Magnetic moments of NaCr8O13 (R-3)

The starting structure is that of NaTi8O13 (R-3), with Ti replaced by Cr.

VASP relaxed the atoms and the lattice in PBE+U, with PBE PAW potentials (O, Na_pv, Cr_pv), a 520 eV cutoff, Gaussian smearing of 0.05 eV, U = 3.7 eV on Cr d and 4×4×4 k-points along the computed cell's own vectors. r2SCAN was run once at that geometry, with no U, from the same starting spins. Its potential for Cr has the 3p shell in the core. The spins are collinear and spin–orbit coupling is left out, so no moment has an orbital part. An atom's moment is the part within a sphere round it, so the atoms' moments needn't add up to the cell's. In a test, such moments on V to Ni lay typically 0.2 to 0.4 μB from measured ordered moments. In a test, a search of spin orders like the one below ended with antiparallel spins for three in four known antiferromagnets, and with parallel ones for seven in eight ferromagnets.

Computing times, on virtual CPUs of a shared Intel Xeon server
Method | k-points | Work | Runs | Total CPU time
PBE+U (VASP) | 4×4×4 | 1 cell of 22 atoms, relaxed | 5 | 2.9 h
r2SCAN (VASP) | 4×4×4 | 1 cell of 22 atoms, fixed geometry | 1 | 34 min
A total includes any relaxation, mostly from another method's geometry, and further runs for band edges, spin states, other properties or references, whose cells and meshes can differ.

In a metal, r2SCAN tends to overstate moments. The PBE+U formation energy is against the pure elements, each relaxed by the same method but with no U on Cr. It includes the fitted corrections of Wang et al. (2021) that the Materials Project uses: −0.687 eV for each O and −1.999 eV for each Cr. In a test on known compounds, such values lay typically 0.05 eV per atom from measured enthalpies, and over 0.18 in one case of ten. It doesn't show whether the crystal is stable against other compounds.

The crystal is trigonal, R-3 (No. 148, hexagonal axes), with a = 7.815 Å, c = 13.936 Å. These and the sites are of the conventional cell, and the computed one has 22 atoms.

Element | Site | Position | Spin moment in PBE+U (μB) | Spin moment in r2SCAN (μB)
O | 3a | 0, 0, 0 | −0.01 | 0.04
O | 18f | 0.1840, 0.4179, 0.0050 | −0.08 | −0.02
O | 18f | 0.1834, 0.2094, 0.1695 | −0.06 | −0.01
Na | 3b | 0, 0, 1/2 | 0.00 | 0.00
Cr | 18f | 0.2444, 0.0245, 0.0844 | 2.91 | 2.82
Cr | 6c | 0, 0, 0.2662 | 2.88 | 2.79

Net spin moment of the 22-atom cell: PBE+U gives 23.00 μB, r2SCAN gives 23.00 μB
Formation energy: PBE+U gives −2.206 eV/atom
Volume: PBE+U gives 11.17 Å³ per atom

In PBE+U the state given has parallel spins, and no gap or one of under 0.1 eV. Its spins started with sizes of 4 μB on Cr. The crystal was first relaxed from a start with parallel spins, and two other patterns of signs were then tried at that geometry. The first state is the one given. The nearest other had antiparallel spins that cancel, and lay 31 meV per atom of Cr above it. An order that wasn't tried may lie lower. The relaxation kept the symmetry of the atoms and their starting spins. Any distortions of under 0.02 Å were then averaged out.